Relaxed structures: Sn2Si3

Biaxial strain was applied to Sn2Si3 in the (100) plane. Positive strain is tensile. Indices refer to the conventional cell of the ordered crystal (Imm2). On the cubic axes of the simpler crystal in which Si and Sn aren't told apart, (100) is of the type {110}. The atoms and the rest of the lattice relaxed, so that the only stress is the imposed one.

Sn2Si3 (Imm2), -1% biaxial strain in the (100) plane, relaxed in PBEsol (VASP):
{"group": "Imm2", "cell": {"a": 4.146, "b": 20.569, "c": 5.841}, "sites": [["Si", "4d", 0, 0.1044, 0.5291], ["Si", "4d", 0, 0.3046, 0.4806], ["Si", "4d", 0, 0.395, 0.2405], ["Sn", "2a", 0, 0, 0.2887], ["Sn", "2b", 0, 0.5, 0.4811], ["Sn", "4d", 0, 0.1993, 0.2399]]}

Sn2Si3 (Imm2), -0.5% biaxial strain in the (100) plane, relaxed in PBEsol (VASP):
{"group": "Imm2", "cell": {"a": 4.134, "b": 20.673, "c": 5.87}, "sites": [["Si", "4d", 0, 0.105, 0.2411], ["Si", "4d", 0, 0.1955, 0.48], ["Si", "4d", 0, 0.3956, 0.5284], ["Sn", "2a", 0, 0, 0.4806], ["Sn", "2b", 0, 0.5, 0.2891], ["Sn", "4d", 0, 0.3007, 0.2406]]}

Sn2Si3 (Imm2), +0.5% biaxial strain in the (100) plane, relaxed in PBEsol (VASP):
{"group": "Imm2", "cell": {"a": 4.108, "b": 20.88, "c": 5.929}, "sites": [["Si", "4d", 0, 0.1043, 0.5271], ["Si", "4d", 0, 0.3045, 0.4788], ["Si", "4d", 0, 0.395, 0.2424], ["Sn", "2a", 0, 0, 0.2902], ["Sn", "2b", 0, 0.5, 0.4796], ["Sn", "4d", 0, 0.1993, 0.2418]]}

Sn2Si3 (Imm2), +1% biaxial strain in the (100) plane, relaxed in PBEsol (VASP):
{"group": "Imm2", "cell": {"a": 4.095, "b": 20.984, "c": 5.959}, "sites": [["Si", "4d", 0, 0.105, 0.757], ["Si", "4d", 0, 0.1955, 0.5217], ["Si", "4d", 0, 0.3957, 0.4735], ["Sn", "2a", 0, 0, 0.5212], ["Sn", "2b", 0, 0.5, 0.709], ["Sn", "4d", 0, 0.3006, 0.7577]]}

Sn2Si3 (Imm2), +1% biaxial strain in the (100) plane, other dimensions held, relaxed in PBEsol (VASP):
{"group": "Imm2", "cell": {"a": 4.121, "b": 20.984, "c": 5.959}, "sites": [["Si", "4d", 0, 0.1042, 0.4731], ["Si", "4d", 0, 0.3045, 0.5213], ["Si", "4d", 0, 0.395, 0.7573], ["Sn", "2a", 0, 0, 0.7099], ["Sn", "2b", 0, 0.5, 0.5202], ["Sn", "4d", 0, 0.1993, 0.7582]]}
